Relaxed structures: MgZrF6

In MgZrF6, one Zr atom in 4 was replaced by V, Lu or Bi. All runs used one cell of 32 atoms, in which the atoms and the lattice relaxed.

MgZrF6 (Fm-3m), relaxed in r2SCAN+rVV10:
{"group": "Fm-3m", "cell": {"a": 7.959}, "sites": [["F", "24e", 0, 0, 0.2475], ["Mg", "4a", 0, 0, 0], ["Zr", "4b", 0, 0, 0.5]]}

MgZrF6 (Fm-3m), relaxed in HISS:
{"group": "Fm-3m", "cell": {"a": 7.978}, "sites": [["F", "24e", 0, 0, 0.2487], ["Mg", "4a", 0, 0, 0], ["Zr", "4b", 0, 0, 0.5]]}

V substituting for Zr in MgZrF6 (Fm-3m), 1 in 4, spin-polarized, relaxed in r2SCAN:
{"group": "Pm-3m", "cell": {"a": 7.908}, "sites": [["F", "6e", 0, 0, 0.247], ["F", "6f", 0.2646, 0.5, 0.5], ["F", "12h", 0, 0.2538, 0.5], ["Mg", "1a", 0, 0, 0], ["Mg", "3c", 0, 0.5, 0.5], ["V", "1b", 0.5, 0.5, 0.5], ["Zr", "3d", 0, 0, 0.5]]}

V substituting for Zr in MgZrF6 (Fm-3m), 1 in 4, spin-polarized, relaxed in PBEsol:
{"group": "Pm-3m", "cell": {"a": 7.92}, "sites": [["F", "6e", 0, 0, 0.2479], ["F", "6f", 0.2652, 0.5, 0.5], ["F", "12h", 0, 0.2528, 0.5], ["Mg", "1a", 0, 0, 0], ["Mg", "3c", 0, 0.5, 0.5], ["V", "1b", 0.5, 0.5, 0.5], ["Zr", "3d", 0, 0, 0.5]]}

V substituting for Zr in MgZrF6 (Fm-3m), 1 in 4, spin-polarized, relaxed in r2SCAN+rVV10:
{"group": "Pm-3m", "cell": {"a": 7.887}, "sites": [["F", "6e", 0, 0, 0.2467], ["F", "6f", 0.2642, 0.5, 0.5], ["F", "12h", 0, 0.2541, 0.5], ["Mg", "1a", 0, 0, 0], ["Mg", "3c", 0, 0.5, 0.5], ["V", "1b", 0.5, 0.5, 0.5], ["Zr", "3d", 0, 0, 0.5]]}

Lu substituting for Zr in MgZrF6 (Fm-3m), 1 in 4, spin-polarized, relaxed in r2SCAN:
{"group": "Pm-3m", "cell": {"a": 8.018}, "sites": [["F", "6e", 0, 0, 0.2484], ["F", "6f", 0.2405, 0.5, 0.5], ["F", "12h", 0, 0.2512, 0.5], ["Lu", "1b", 0.5, 0.5, 0.5], ["Mg", "1a", 0, 0, 0], ["Mg", "3c", 0, 0.5, 0.5], ["Zr", "3d", 0, 0, 0.5]]}

Lu substituting for Zr in MgZrF6 (Fm-3m), 1 in 4, spin-polarized, relaxed in PBEsol:
{"group": "Pm-3m", "cell": {"a": 8.031}, "sites": [["F", "6e", 0, 0, 0.2494], ["F", "6f", 0.2405, 0.5, 0.5], ["F", "12h", 0, 0.2501, 0.5], ["Lu", "1b", 0.5, 0.5, 0.5], ["Mg", "1a", 0, 0, 0], ["Mg", "3c", 0, 0.5, 0.5], ["Zr", "3d", 0, 0, 0.5]]}

Lu substituting for Zr in MgZrF6 (Fm-3m), 1 in 4, spin-polarized, relaxed in r2SCAN+rVV10:
{"group": "Pm-3m", "cell": {"a": 7.995}, "sites": [["F", "6e", 0, 0, 0.2481], ["F", "6f", 0.2405, 0.5, 0.5], ["F", "12h", 0, 0.2516, 0.5], ["Lu", "1b", 0.5, 0.5, 0.5], ["Mg", "1a", 0, 0, 0], ["Mg", "3c", 0, 0.5, 0.5], ["Zr", "3d", 0, 0, 0.5]]}

Bi substituting for Zr in MgZrF6 (Fm-3m), 1 in 4, spin-polarized, relaxed in r2SCAN:
{"group": "R-3", "cell": {"a": 11.15, "c": 13.845}, "sites": [["Bi", "3a", 0, 0, 0], ["F", "18f", 0.0098, 0.2326, 0.2386], ["F", "18f", 0.0149, 0.2783, 0.7373], ["F", "18f", 0.037, 0.171, 0.9113], ["F", "18f", 0.08, 0.9146, 0.4182], ["Mg", "3b", 0, 0, 0.5], ["Mg", "9d", 0, 0.5, 0.5], ["Zr", "9e", 0, 0.5, 0]]}

Bi substituting for Zr in MgZrF6 (Fm-3m), 1 in 4, spin-polarized, relaxed in PBEsol:
{"group": "R-3", "cell": {"a": 11.206, "c": 13.872}, "sites": [["Bi", "3a", 0, 0, 0], ["F", "18f", 0.0099, 0.2358, 0.2395], ["F", "18f", 0.013, 0.2744, 0.738], ["F", "18f", 0.0393, 0.171, 0.9115], ["F", "18f", 0.082, 0.916, 0.4176], ["Mg", "3b", 0, 0, 0.5], ["Mg", "9d", 0, 0.5, 0.5], ["Zr", "9e", 0, 0.5, 0]]}

Bi substituting for Zr in MgZrF6 (Fm-3m), 1 in 4, spin-polarized, relaxed in r2SCAN+rVV10:
{"group": "R-3", "cell": {"a": 10.321, "c": 14.096}, "sites": [["Bi", "3a", 0, 0, 0], ["F", "18f", 0.0009, 0.8113, 0.7515], ["F", "18f", 0.0066, 0.3141, 0.7472], ["F", "18f", 0.0108, 0.1724, 0.9115], ["F", "18f", 0.0245, 0.8596, 0.4178], ["Mg", "3b", 0, 0, 0.5], ["Mg", "9d", 0, 0.5, 0.5], ["Zr", "9e", 0, 0.5, 0]]}

Bi substituting for Zr in MgZrF6 (Fm-3m), 1 in 4, spin-polarized, relaxed in HSE06:
{"group": "R-3", "cell": {"a": 11.238, "c": 13.885}, "sites": [["Bi", "3a", 0, 0, 0], ["F", "18f", 0.0086, 0.2369, 0.2409], ["F", "18f", 0.0111, 0.272, 0.7397], ["F", "18f", 0.0456, 0.171, 0.9122], ["F", "18f", 0.0811, 0.9149, 0.4175], ["Mg", "3b", 0, 0, 0.5], ["Mg", "9d", 0, 0.5, 0.5], ["Zr", "9e", 0, 0.5, 0]]}

Bi substituting for Zr in MgZrF6 (Fm-3m), 1 in 4, spin-polarized, relaxed in HISS:
{"group": "R-3", "cell": {"a": 11.233, "c": 13.859}, "sites": [["Bi", "3a", 0, 0, 0], ["F", "18f", 0.008, 0.2381, 0.2413], ["F", "18f", 0.0105, 0.2704, 0.7404], ["F", "18f", 0.0489, 0.1708, 0.9126], ["F", "18f", 0.0816, 0.9155, 0.4174], ["Mg", "3b", 0, 0, 0.5], ["Mg", "9d", 0, 0.5, 0.5], ["Zr", "9e", 0, 0.5, 0]]}
